Crystal record: In4Ga3As7 (C2)

The starting structure is that of InAs (F-43m), with 3/7 of the In replaced by Ga in one ordered arrangement.

We optimised the atoms and lattice with plane-wave PBEsol in GPAW, keeping the symmetry. We then ran mBJ (VASP) on the result. For comparison we relaxed it with the machine-learned potential PET-MAD-S 1.6.

Computing times, on virtual CPUs of a shared server
Method | k-points | One run
PBEsol (GPAW) | 5×5×3 | 2.5 min on 8 CPUs
mBJ (VASP) | 5×5×3 | not given
HSE06 (VASP) | 3×3×2 | not given
PET-MAD-S 1.6 | n/a | under 1 s on 1 CPU
One run is the wall time to compute the 14-atom cell from scratch, at fixed geometry with those k-points, plus any analysis of its bands, orbitals and charges, which differs between methods.

Band gap (eV): PBEsol gives 0.00, mBJ gives 0.87
Formation energy (eV/atom): PBEsol gives −0.240, PET-MAD-S 1.6 gives −0.393
Volume per atom (Å³): PBEsol gives 25.80, PET-MAD-S 1.6 gives 25.92
Bulk modulus (GPa): PET-MAD-S 1.6 gives 58

It has no band gap in PBEsol. The tight-binding model GFN1-xTB has no result, as it failed a test of convergence.

The measured band gap is 0.7845 eV at 4 K (Clark et al., 1995; on samples of about this composition whose sites are disordered; on deposited layers), while mBJ gives 0.87 eV.

At 0 K, PET-MAD-S 1.6 finds no imaginary vibration in a supercell of 56 atoms.

Monoclinic, C2 (No. 5), with a = 13.177 Å, b = 5.908 Å, c = 9.376 Å, β = 98.2°
Ga 2a (0, 0.603, 0), 4c (0.2140, 0.105, 0.134)
As 4c (0.3550, 0.339, 0.061), 4c (0.0753, 0.353, 0.199), 4c (0.2157, 0.378, 0.653), 2b (0, 0.864, 1/2)
In 4c (0.0737, 0.107, 0.724), 4c (0.3564, 0.109, 0.579)

In has 4 As at 2.61 to 2.63 Å; Ga has 4 As at 2.47 to 2.50 Å.